Relaxed structures: Ag3SF2

In Ag3SF2, one S atom in 5 was replaced by P, Se or Br. All runs used one cell of 30 atoms, in which the atoms and the lattice relaxed.

Ag3SF2 (C2/m), relaxed in PBEsol:
{"group": "C2/m", "cell": {"a": 5.963, "b": 11.215, "c": 3.41, "beta": 124.79}, "sites": [["Ag", "2a", 0, 0, 0], ["Ag", "4g", 0, 0.3407, 0], ["F", "4h", 0, 0.2034, 0.5], ["S", "2d", 0, 0.5, 0.5]]}

Ag3SF2 (C2/m), relaxed in HSE06:
{"group": "C2/m", "cell": {"a": 6.141, "b": 11.225, "c": 3.433, "beta": 123.98}, "sites": [["Ag", "2a", 0, 0, 0], ["Ag", "4g", 0, 0.3371, 0], ["F", "4h", 0, 0.1967, 0.5], ["S", "2d", 0, 0.5, 0.5]]}

Ag3SF2 (C2/m), relaxed in HSE12:
{"group": "C2/m", "cell": {"a": 6.148, "b": 11.167, "c": 3.412, "beta": 123.69}, "sites": [["Ag", "2a", 0, 0, 0], ["Ag", "4g", 0, 0.3357, 0], ["F", "4h", 0, 0.1938, 0.5], ["S", "2d", 0, 0.5, 0.5]]}

P substituting for S in Ag3SF2 (C2/m), 1 in 5, relaxed in PBEsol:
{"group": "C2/m", "cell": {"a": 11.181, "b": 11.693, "c": 8.465, "beta": 121.33}, "sites": [["Ag", "2b", 0, 0.5, 0], ["Ag", "4g", 0, 0.1496, 0], ["Ag", "4i", 0.1628, 0, 0.3435], ["Ag", "4i", 0.1771, 0.5, 0.8229], ["Ag", "8j", 0.0953, 0.3477, 0.3989], ["Ag", "8j", 0.1991, 0.1531, 0.7947], ["F", "4h", 0, 0.221, 0.5], ["F", "8j", 0.1004, 0.2796, 0.9014], ["F", "8j", 0.1967, 0.2216, 0.3024], ["P", "2d", 0, 0.5, 0.5], ["S", "4i", 0.0979, 0, 0.8869], ["S", "4i", 0.2018, 0.5, 0.3057]]}

Se substituting for S in Ag3SF2 (C2/m), 1 in 5, relaxed in PBEsol:
{"group": "C2/m", "cell": {"a": 11.539, "b": 11.365, "c": 8.369, "beta": 119.56}, "sites": [["Ag", "2c", 0, 0, 0.5], ["Ag", "4h", 0, 0.3437, 0.5], ["Ag", "4i", 0.0884, 0.5, 0.9218], ["Ag", "4i", 0.1824, 0, 0.34], ["Ag", "8j", 0.104, 0.1634, 0.901], ["Ag", "8j", 0.2016, 0.3451, 0.3016], ["F", "4g", 0, 0.2913, 0], ["F", "8j", 0.0994, 0.2098, 0.3989], ["F", "8j", 0.2019, 0.2919, 0.7958], ["S", "4i", 0.0925, 0.5, 0.3921], ["S", "4i", 0.1945, 0, 0.8028], ["Se", "2a", 0, 0, 0]]}

Se substituting for S in Ag3SF2 (C2/m), 1 in 5, relaxed in HSE06:
{"group": "C2/m", "cell": {"a": 11.474, "b": 11.317, "c": 8.542, "beta": 116.58}, "sites": [["Ag", "2c", 0, 0, 0.5], ["Ag", "4h", 0, 0.3426, 0.5], ["Ag", "4i", 0.1027, 0.5, 0.9043], ["Ag", "4i", 0.2052, 0, 0.3147], ["Ag", "8j", 0.0974, 0.1724, 0.8952], ["Ag", "8j", 0.2064, 0.3382, 0.3025], ["F", "4g", 0, 0.3036, 0], ["F", "8j", 0.0988, 0.1938, 0.4019], ["F", "8j", 0.2017, 0.3067, 0.7992], ["S", "4i", 0.0986, 0.5, 0.3866], ["S", "4i", 0.189, 0, 0.8111], ["Se", "2a", 0, 0, 0]]}

Se substituting for S in Ag3SF2 (C2/m), 1 in 5, relaxed in HSE12:
{"group": "C2/m", "cell": {"a": 11.37, "b": 11.38, "c": 8.483, "beta": 115.85}, "sites": [["Ag", "2b", 0, 0.5, 0], ["Ag", "4g", 0, 0.1589, 0], ["Ag", "4i", 0.1039, 0, 0.4048], ["Ag", "4i", 0.2067, 0.5, 0.8191], ["Ag", "8j", 0.0956, 0.3241, 0.397], ["Ag", "8j", 0.2087, 0.1618, 0.8053], ["F", "4h", 0, 0.1934, 0.5], ["F", "8j", 0.0971, 0.3143, 0.9016], ["F", "8j", 0.2018, 0.1941, 0.2991], ["S", "4i", 0.0976, 0, 0.8815], ["S", "4i", 0.1825, 0.5, 0.323], ["Se", "2d", 0, 0.5, 0.5]]}

Br substituting for S in Ag3SF2 (C2/m), 1 in 5, relaxed in PBEsol:
{"group": "C2/m", "cell": {"a": 11.892, "b": 10.395, "c": 8.727, "beta": 119.72}, "sites": [["Ag", "2c", 0, 0, 0.5], ["Ag", "4h", 0, 0.3278, 0.5], ["Ag", "4i", 0.1143, 0.5, 0.9195], ["Ag", "4i", 0.2064, 0, 0.3488], ["Ag", "8j", 0.1191, 0.1844, 0.9048], ["Ag", "8j", 0.1919, 0.3437, 0.3018], ["Br", "2a", 0, 0, 0], ["F", "4g", 0, 0.3099, 0], ["F", "8j", 0.0918, 0.1905, 0.3846], ["F", "8j", 0.2195, 0.3195, 0.771], ["S", "4i", 0.0723, 0.5, 0.375], ["S", "4i", 0.1947, 0, 0.791]]}

Br substituting for S in Ag3SF2 (C2/m), 1 in 5, relaxed in HSE06:
{"group": "C2/m", "cell": {"a": 11.947, "b": 10.646, "c": 8.984, "beta": 119.14}, "sites": [["Ag", "2c", 0, 0, 0.5], ["Ag", "4h", 0, 0.3272, 0.5], ["Ag", "4i", 0.1098, 0.5, 0.9237], ["Ag", "4i", 0.2174, 0, 0.3313], ["Ag", "8j", 0.1087, 0.1834, 0.8967], ["Ag", "8j", 0.1946, 0.3468, 0.3028], ["Br", "2a", 0, 0, 0], ["F", "4g", 0, 0.3156, 0], ["F", "8j", 0.1026, 0.1888, 0.3865], ["F", "8j", 0.217, 0.3086, 0.7788], ["S", "4i", 0.0757, 0.5, 0.3708], ["S", "4i", 0.1965, 0, 0.7883]]}

Br substituting for S in Ag3SF2 (C2/m), 1 in 5, relaxed in HSE12:
{"group": "C2/m", "cell": {"a": 11.915, "b": 10.631, "c": 8.985, "beta": 119.11}, "sites": [["Ag", "2c", 0, 0, 0.5], ["Ag", "4h", 0, 0.3237, 0.5], ["Ag", "4i", 0.11, 0.5, 0.9233], ["Ag", "4i", 0.2176, 0, 0.3285], ["Ag", "8j", 0.1077, 0.1855, 0.8964], ["Ag", "8j", 0.1948, 0.3475, 0.3031], ["Br", "2a", 0, 0, 0], ["F", "4g", 0, 0.3187, 0], ["F", "8j", 0.1043, 0.1883, 0.3855], ["F", "8j", 0.2169, 0.3078, 0.7788], ["S", "4i", 0.0762, 0.5, 0.3716], ["S", "4i", 0.1967, 0, 0.7871]]}
